Relaxed structures: YCu2Zn

Films of YCu2Zn with (100) faces were cut to different thicknesses. Each has the bulk's composition, and bare surfaces. Indices refer to the conventional cell of the ordered crystal (Pnma). The in-plane lattice was held at the bulk's, and all atoms relaxed.

YCu2Zn (Pnma), relaxed in PBEsol:
{"group": "Pnma", "cell": {"a": 6.815, "b": 4.091, "c": 9.283}, "sites": [["Cu", "4c", 0.0719, 0.25, 0.1213], ["Cu", "4c", 0.2362, 0.75, 0.0297], ["Y", "4c", 0.224, 0.25, 0.8201], ["Zn", "4c", 0.0528, 0.75, 0.6059]]}

YCu2Zn (Pnma), relaxed in r2SCAN+SOC:
{"group": "Pnma", "cell": {"a": 6.891, "b": 4.111, "c": 9.36}, "sites": [["Cu", "4c", 0.0726, 0.25, 0.1196], ["Cu", "4c", 0.2365, 0.75, 0.0296], ["Y", "4c", 0.2232, 0.25, 0.8195], ["Zn", "4c", 0.0524, 0.75, 0.6042]]}

The (100) surface of YCu2Zn (Pnma), 3.4 Å film, relaxed in r2SCAN:
8
Lattice="4.1216 0 0 0 9.3567 0 0 0 15.7148" pbc="T T F"
Zn 3.091 8.57 6.303
Cu 1.03 3.293 7.121
Y 1.03 6.333 7.328
Cu 1.03 9.143 7.625
Cu 3.091 4.465 8.09
Y 3.091 1.654 8.387
Cu 3.091 7.971 8.594
Zn 1.03 3.892 9.412

The (100) surface of YCu2Zn (Pnma), 3.4 Å film, relaxed in PBEsol:
8
Lattice="4.095 0 0 0 9.2801 0 0 0 15.7148" pbc="T T F"
Zn 3.071 8.516 6.306
Cu 1.024 3.241 7.121
Y 1.024 6.28 7.326
Cu 1.024 9.077 7.64
Cu 3.071 4.437 8.075
Y 3.071 1.64 8.388
Cu 3.071 7.881 8.594
Zn 1.024 3.876 9.409

The (100) surface of YCu2Zn (Pnma), 3.4 Å film, relaxed in r2SCAN+SOC:
8
Lattice="4.115 0 0 0 9.3556 0 0 0 15.7148" pbc="T T F"
Zn 3.086 8.572 6.303
Cu 1.029 3.29 7.121
Y 1.029 6.332 7.32
Cu 1.029 9.143 7.627
Cu 3.086 4.465 8.088
Y 3.086 1.654 8.395
Cu 3.086 7.967 8.594
Zn 1.029 3.894 9.412

The (100) surface of YCu2Zn (Pnma), 6.8 Å film, relaxed in r2SCAN:
16
Lattice="4.1216 0 0 0 9.3567 0 0 0 19.1219" pbc="T T F"
Zn 3.091 8.245 6.678
Cu 1.03 3.577 6.786
Cu 3.091 4.363 7.837
Y 1.03 6.319 7.765
Cu 1.03 9.041 7.774
Y 3.091 1.627 7.89
Zn 1.03 3.556 9.232
Cu 3.091 8.369 9.241
Cu 1.03 0.987 9.881
Zn 3.091 5.8 9.89
Y 1.03 7.73 11.232
Cu 3.091 0.315 11.348
Cu 1.03 4.994 11.285
Y 3.091 3.038 11.357
Cu 3.091 5.78 12.336
Zn 1.03 1.111 12.444

The (100) surface of YCu2Zn (Pnma), 6.8 Å film, relaxed in PBEsol:
16
Lattice="4.095 0 0 0 9.2801 0 0 0 19.1219" pbc="T T F"
Zn 3.071 8.154 6.687
Cu 1.024 3.534 6.794
Cu 3.071 4.326 7.848
Y 1.024 6.259 7.803
Cu 1.024 8.963 7.786
Y 3.071 1.606 7.898
Zn 1.024 3.512 9.229
Cu 3.071 8.297 9.245
Cu 1.024 0.983 9.877
Zn 3.071 5.768 9.892
Y 1.024 7.674 11.224
Cu 3.071 0.317 11.336
Y 3.071 3.021 11.319
Cu 1.024 4.954 11.273
Cu 3.071 5.746 12.328
Zn 1.024 1.126 12.435

The (100) surface of YCu2Zn (Pnma), 6.8 Å film, relaxed in r2SCAN+SOC:
16
Lattice="4.115 0 0 0 9.3556 0 0 0 19.1219" pbc="T T F"
Zn 3.086 8.248 6.674
Cu 1.029 3.578 6.782
Cu 3.086 4.364 7.834
Y 1.029 6.32 7.763
Cu 1.029 9.042 7.772
Y 3.086 1.628 7.889
Zn 1.029 3.558 9.231
Cu 3.086 8.369 9.24
Cu 1.029 0.987 9.882
Zn 3.086 5.797 9.89
Y 1.029 7.727 11.233
Cu 3.086 0.313 11.35
Cu 1.029 4.992 11.288
Y 3.086 3.036 11.359
Cu 3.086 5.778 12.339
Zn 1.029 1.108 12.448

The (100) surface of YCu2Zn (Pnma), 10.2 Å film, relaxed in r2SCAN:
24
Lattice="4.1216 0 0 0 9.3567 0 0 0 22.5289" pbc="T T F"
Zn 3.091 8.327 6.641
Cu 1.03 3.568 6.781
Y 1.03 6.338 7.69
Cu 3.091 4.401 7.777
Cu 1.03 9.077 7.814
Y 3.091 1.671 7.933
Cu 3.091 8.273 9.134
Zn 1.03 3.652 9.233
Zn 3.091 5.702 9.93
Cu 1.03 1.059 9.959
Y 1.03 7.7 11.119
Cu 3.091 0.318 11.202
Cu 1.03 4.996 11.327
Y 3.091 3.022 11.41
Zn 1.03 1.023 12.599
Cu 3.091 5.738 12.57
Zn 3.091 8.331 13.296
Cu 1.03 3.595 13.395
Y 1.03 6.35 14.596
Cu 3.091 4.399 14.715
Y 3.091 1.659 14.839
Cu 1.03 9.08 14.752
Cu 3.091 8.246 15.748
Zn 1.03 3.648 15.888

The (100) surface of YCu2Zn (Pnma), 10.2 Å film, relaxed in PBEsol:
24
Lattice="4.095 0 0 0 9.2801 0 0 0 22.5289" pbc="T T F"
Zn 3.071 8.241 6.665
Cu 1.024 3.524 6.811
Y 1.024 6.28 7.741
Cu 3.071 4.367 7.808
Cu 1.024 9.003 7.84
Y 3.071 1.652 7.965
Cu 3.071 8.202 9.153
Zn 1.024 3.611 9.253
Zn 3.071 5.675 9.946
Cu 1.024 1.063 9.965
Y 1.024 7.65 11.125
Cu 3.071 0.327 11.203
Cu 1.024 4.967 11.326
Y 3.071 3.01 11.404
Zn 1.024 1.035 12.583
Cu 3.071 5.703 12.564
Zn 3.071 8.251 13.276
Cu 1.024 3.562 13.376
Y 1.024 6.292 14.564
Cu 3.071 4.363 14.689
Cu 1.024 9.007 14.721
Y 3.071 1.64 14.788
Cu 3.071 8.164 15.718
Zn 1.024 3.601 15.864

The (100) surface of YCu2Zn (Pnma), 10.2 Å film, relaxed in r2SCAN+SOC:
24
Lattice="4.115 0 0 0 9.3556 0 0 0 22.5289" pbc="T T F"
Zn 3.086 8.327 6.637
Cu 1.029 3.569 6.776
Y 1.029 6.338 7.688
Cu 3.086 4.401 7.774
Cu 1.029 9.077 7.809
Y 3.086 1.672 7.929
Cu 3.086 8.274 9.132
Zn 1.029 3.653 9.231
Zn 3.086 5.699 9.929
Cu 1.029 1.055 9.956
Y 1.029 7.697 11.12
Cu 3.086 0.316 11.203
Cu 1.029 4.994 11.326
Y 3.086 3.02 11.409
Zn 1.029 1.022 12.6
Cu 3.086 5.733 12.573
Zn 3.086 8.331 13.298
Cu 1.029 3.597 13.397
Y 1.029 6.35 14.6
Cu 3.086 4.4 14.72
Y 3.086 1.66 14.84
Cu 1.029 9.079 14.754
Cu 3.086 8.246 15.753
Zn 1.029 3.649 15.892
